Relaxed structures: Ti2NbSiGe5

Hydrostatic pressure was applied to Ti2NbSiGe5. The atoms and the lattice relaxed at each pressure.

Ti2NbSiGe5 (C2), relaxed in r2SCAN+rVV10:
{"group": "C2", "cell": {"a": 4.889, "b": 8.448, "c": 6.744, "beta": 90.05}, "sites": [["Ge", "2a", 0, 0.6669, 0], ["Ge", "4c", 0.2401, 0.4151, 0.3315], ["Ge", "4c", 0.2444, 0.5829, 0.6633], ["Nb", "2a", 0, 0.0011, 0], ["Si", "2a", 0, 0.3353, 0], ["Ti", "4c", 0.2479, 0.2504, 0.6695]]}

Ti2NbSiGe5 (C2), relaxed in HSE03:
{"group": "C2", "cell": {"a": 4.892, "b": 8.452, "c": 6.741, "beta": 90.04}, "sites": [["Ge", "2a", 0, 0.6671, 0], ["Ge", "4c", 0.2403, 0.4152, 0.3314], ["Ge", "4c", 0.244, 0.5827, 0.6634], ["Nb", "2a", 0, 0.0014, 0], ["Si", "2a", 0, 0.335, 0], ["Ti", "4c", 0.247, 0.2503, 0.6697]]}

Ti2NbSiGe5 (C2), at 2 GPa, relaxed in r2SCAN:
{"group": "C2", "cell": {"a": 4.88, "b": 8.431, "c": 6.731, "beta": 90.04}, "sites": [["Ge", "2a", 0, 0.6669, 0], ["Ge", "4c", 0.24, 0.415, 0.3315], ["Ge", "4c", 0.2445, 0.5829, 0.6632], ["Nb", "2a", 0, 0.0011, 0], ["Si", "2a", 0, 0.3354, 0], ["Ti", "4c", 0.2479, 0.2504, 0.6696]]}

Ti2NbSiGe5 (C2), at 2 GPa, relaxed in PBEsol:
{"group": "C2", "cell": {"a": 4.846, "b": 8.373, "c": 6.703, "beta": 90.03}, "sites": [["Ge", "2a", 0, 0.6672, 0], ["Ge", "4c", 0.2413, 0.4148, 0.3319], ["Ge", "4c", 0.2457, 0.5832, 0.6631], ["Nb", "2a", 0, 0.001, 0], ["Si", "2a", 0, 0.3349, 0], ["Ti", "4c", 0.2483, 0.2505, 0.6694]]}

Ti2NbSiGe5 (C2), at 2 GPa, relaxed in r2SCAN+rVV10:
{"group": "C2", "cell": {"a": 4.866, "b": 8.407, "c": 6.717, "beta": 90.04}, "sites": [["Ge", "2a", 0, 0.6668, 0], ["Ge", "4c", 0.2401, 0.415, 0.3317], ["Ge", "4c", 0.2445, 0.5829, 0.6632], ["Nb", "2a", 0, 0.0011, 0], ["Si", "2a", 0, 0.3354, 0], ["Ti", "4c", 0.248, 0.2504, 0.6695]]}

Ti2NbSiGe5 (C2), at 2 GPa, relaxed in HSE06:
{"group": "C2", "cell": {"a": 4.863, "b": 8.403, "c": 6.706, "beta": 90.03}, "sites": [["Ge", "2a", 0, 0.6671, 0], ["Ge", "4c", 0.2402, 0.4152, 0.3317], ["Ge", "4c", 0.244, 0.5827, 0.6633], ["Nb", "2a", 0, 0.0013, 0], ["Si", "2a", 0, 0.3351, 0], ["Ti", "4c", 0.2472, 0.2503, 0.6697]]}

Ti2NbSiGe5 (C2), at 2 GPa, relaxed in HSE03:
{"group": "C2", "cell": {"a": 4.869, "b": 8.412, "c": 6.714, "beta": 90.04}, "sites": [["Ge", "2a", 0, 0.667, 0], ["Ge", "4c", 0.2404, 0.4152, 0.3316], ["Ge", "4c", 0.2442, 0.5828, 0.6633], ["Nb", "2a", 0, 0.0013, 0], ["Si", "2a", 0, 0.3351, 0], ["Ti", "4c", 0.2472, 0.2503, 0.6697]]}

Ti2NbSiGe5 (C2), at 4 GPa, relaxed in r2SCAN:
{"group": "C2", "cell": {"a": 4.857, "b": 8.391, "c": 6.706, "beta": 90.04}, "sites": [["Ge", "2a", 0, 0.6668, 0], ["Ge", "4c", 0.24, 0.415, 0.3317], ["Ge", "4c", 0.2445, 0.5829, 0.6631], ["Nb", "2a", 0, 0.0011, 0], ["Si", "2a", 0, 0.3355, 0], ["Ti", "4c", 0.248, 0.2504, 0.6695]]}

Ti2NbSiGe5 (C2), at 4 GPa, relaxed in PBEsol:
{"group": "C2", "cell": {"a": 4.824, "b": 8.335, "c": 6.679, "beta": 90.03}, "sites": [["Ge", "2a", 0, 0.6671, 0], ["Ge", "4c", 0.2413, 0.4147, 0.332], ["Ge", "4c", 0.2457, 0.5832, 0.663], ["Nb", "2a", 0, 0.001, 0], ["Si", "2a", 0, 0.335, 0], ["Ti", "4c", 0.2484, 0.2505, 0.6694]]}

Ti2NbSiGe5 (C2), at 4 GPa, relaxed in r2SCAN+rVV10:
{"group": "C2", "cell": {"a": 4.844, "b": 8.368, "c": 6.692, "beta": 90.04}, "sites": [["Ge", "2a", 0, 0.6668, 0], ["Ge", "4c", 0.2402, 0.415, 0.3319], ["Ge", "4c", 0.2445, 0.5829, 0.6631], ["Nb", "2a", 0, 0.001, 0], ["Si", "2a", 0, 0.3355, 0], ["Ti", "4c", 0.2481, 0.2504, 0.6695]]}

Ti2NbSiGe5 (C2), at 4 GPa, relaxed in HSE06:
{"group": "C2", "cell": {"a": 4.842, "b": 8.365, "c": 6.683, "beta": 90.03}, "sites": [["Ge", "2a", 0, 0.667, 0], ["Ge", "4c", 0.2402, 0.4152, 0.3318], ["Ge", "4c", 0.244, 0.5828, 0.6632], ["Nb", "2a", 0, 0.0013, 0], ["Si", "2a", 0, 0.3352, 0], ["Ti", "4c", 0.2474, 0.2503, 0.6696]]}

Ti2NbSiGe5 (C2), at 4 GPa, relaxed in HSE03:
{"group": "C2", "cell": {"a": 4.847, "b": 8.374, "c": 6.69, "beta": 90.03}, "sites": [["Ge", "2a", 0, 0.667, 0], ["Ge", "4c", 0.2404, 0.4151, 0.3318], ["Ge", "4c", 0.2442, 0.5828, 0.6632], ["Nb", "2a", 0, 0.0013, 0], ["Si", "2a", 0, 0.3352, 0], ["Ti", "4c", 0.2474, 0.2503, 0.6697]]}

Ti2NbSiGe5 (C2), at 8 GPa, relaxed in r2SCAN:
{"group": "C2", "cell": {"a": 4.815, "b": 8.318, "c": 6.66, "beta": 90.03}, "sites": [["Ge", "2a", 0, 0.6667, 0], ["Ge", "4c", 0.2401, 0.4149, 0.332], ["Ge", "4c", 0.2445, 0.583, 0.6629], ["Nb", "2a", 0, 0.0011, 0], ["Si", "2a", 0, 0.3357, 0], ["Ti", "4c", 0.2482, 0.2504, 0.6695]]}

Ti2NbSiGe5 (C2), at 8 GPa, relaxed in PBEsol:
{"group": "C2", "cell": {"a": 4.784, "b": 8.265, "c": 6.633, "beta": 90.02}, "sites": [["Ge", "2a", 0, 0.667, 0], ["Ge", "4c", 0.2413, 0.4147, 0.3323], ["Ge", "4c", 0.2457, 0.5833, 0.6628], ["Nb", "2a", 0, 0.001, 0], ["Si", "2a", 0, 0.3352, 0], ["Ti", "4c", 0.2485, 0.2504, 0.6693]]}

Ti2NbSiGe5 (C2), at 8 GPa, relaxed in r2SCAN+rVV10:
{"group": "C2", "cell": {"a": 4.803, "b": 8.297, "c": 6.647, "beta": 90.03}, "sites": [["Ge", "2a", 0, 0.6667, 0], ["Ge", "4c", 0.2402, 0.4149, 0.3321], ["Ge", "4c", 0.2445, 0.583, 0.6629], ["Nb", "2a", 0, 0.001, 0], ["Si", "2a", 0, 0.3357, 0], ["Ti", "4c", 0.2483, 0.2504, 0.6694]]}

Ti2NbSiGe5 (C2), at 8 GPa, relaxed in HSE06:
{"group": "C2", "cell": {"a": 4.802, "b": 8.295, "c": 6.638, "beta": 90.02}, "sites": [["Ge", "2a", 0, 0.6668, 0], ["Ge", "4c", 0.2403, 0.4151, 0.3321], ["Ge", "4c", 0.2441, 0.5828, 0.663], ["Nb", "2a", 0, 0.0012, 0], ["Si", "2a", 0, 0.3354, 0], ["Ti", "4c", 0.2477, 0.2503, 0.6696]]}

Ti2NbSiGe5 (C2), at 8 GPa, relaxed in HSE03:
{"group": "C2", "cell": {"a": 4.806, "b": 8.303, "c": 6.645, "beta": 90.02}, "sites": [["Ge", "2a", 0, 0.6668, 0], ["Ge", "4c", 0.2404, 0.4151, 0.332], ["Ge", "4c", 0.2443, 0.5829, 0.663], ["Nb", "2a", 0, 0.0012, 0], ["Si", "2a", 0, 0.3354, 0], ["Ti", "4c", 0.2477, 0.2504, 0.6696]]}
